Crystal record: Ba2SrCaCu (P4/mmm)

This crystal was modelled from Ba2SrCaAg (P4/mmm) by replacing Ag by Cu.

The geometry is from r2SCAN (500 eV cutoff) under symmetry constraints. Values from PBEsol follow a separate relaxation.

Computing times, on virtual CPUs of a shared Intel Xeon server
Method | k-points | One run
r2SCAN | 6×6×6 | 80 s on 1 CPU
PBEsol | 6×6×6 | 64 s on 1 CPU
r2SCAN+SOC | 6×6×6 | 91 s on 2 CPUs
HSE06 | 5×5×5 | 42 s on 4 CPUs
HISS+SOC | 5×5×5 | 3.1 min on 12 CPUs
One run is the wall time to compute the 5-atom cell from scratch, at fixed geometry with those k-points, plus any analysis of its bands, orbitals and charges, which differs between methods.

The plasma energy is the unscreened one, from the bands' slopes on the Fermi surface, which was sampled on a fine grid of its own, and not on the k-mesh. It is not the plasmon's energy, which is shifted by transitions between bands. Among metals that have been measured, Drude fits to optical data mostly come within 10% of such values for simple and noble metals. They are up to about 40% lower for transition metals and their compounds, and lower still for strongly correlated ones. The mean over directions is a root mean square. The resistivity is only the part that phonons cause in a perfect, ordered crystal, by the Boltzmann equation with harmonic phonons and no thermal expansion. In tests, half of 74 compounds measured 1.1 to 2 times r2SCAN's value, or 1.2 to 2.1 times PBEsol's, in part from their defects. A quarter measured more, carbides often several times as much, and a few about a third less than was computed. The mean over directions is the inverse of the mean conductivity, and is near a polycrystal's value.

Formation energy (eV/atom): r2SCAN gives 0.030, PBEsol gives 0.037
Volume per atom (Å³): r2SCAN gives 48.34, PBEsol gives 45.06
Resistivity from phonons at 300 K (mean over directions), in μΩ cm: r2SCAN gives 48.4, PBEsol gives 48.3
Drude plasma energy (mean over directions), in eV: r2SCAN gives 2.37, PBEsol gives 2.36

It has no band gap in r2SCAN. It has none in HSE06 or HISS+SOC either.

At 0 K, r2SCAN finds no imaginary vibration in a supercell of 40 atoms. In r2SCAN it is unstable against its elements.

The crystal is tetragonal (P4/mmm). Its primitive cell in fractional coordinates:
a, b, c = 6.365, 6.365, 5.965 Å; α, β, γ = 90°, 90°, 90°
Ca 0.5 0.5 0
Sr 0 0 0
Cu 0.5 0.5 0.5
Ba 0 0.5 0.5
Ba 0.5 0 0.5